Relaxed structures: WMoC

In WMoC, one C atom in 10 (next to 2 Mo and 4 W) was replaced by Si or P. All runs used one cell of 30 atoms, in which the atoms and the lattice relaxed.

Si substituting for C (next to 2 Mo and 4 W) in WMoC (I-4m2), 1 in 10, relaxed in PBEsol (VASP):
{"group": "I-4", "cell": {"a": 9.678, "c": 8.04}, "sites": [["C", "2a", 0, 0, 0], ["C", "8g", 0.0935, 0.7982, 0.7506], ["C", "8g", 0.1011, 0.2994, 0.5009], ["Mo", "4f", 0, 0.5, 0.5373], ["Mo", "8g", 0.0977, 0.7999, 0.4885], ["Mo", "8g", 0.0981, 0.7989, 0.0132], ["Si", "2c", 0, 0.5, 0.25], ["W", "4e", 0, 0, 0.2559], ["W", "8g", 0.1026, 0.2961, 0.7566], ["W", "8g", 0.1078, 0.2832, 0.2454]]}

P substituting for C (next to 2 Mo and 4 W) in WMoC (I-4m2), 1 in 10, relaxed in PBEsol (VASP):
{"group": "I-4", "cell": {"a": 9.665, "c": 8.026}, "sites": [["C", "2a", 0, 0, 0], ["C", "8g", 0.0939, 0.7985, 0.751], ["C", "8g", 0.1006, 0.2999, 0.499], ["Mo", "4f", 0, 0.5, 0.5352], ["Mo", "8g", 0.0984, 0.8008, 0.4895], ["Mo", "8g", 0.099, 0.7997, 0.0126], ["P", "2c", 0, 0.5, 0.25], ["W", "4e", 0, 0, 0.2565], ["W", "8g", 0.1021, 0.2975, 0.7556], ["W", "8g", 0.107, 0.2856, 0.2428]]}
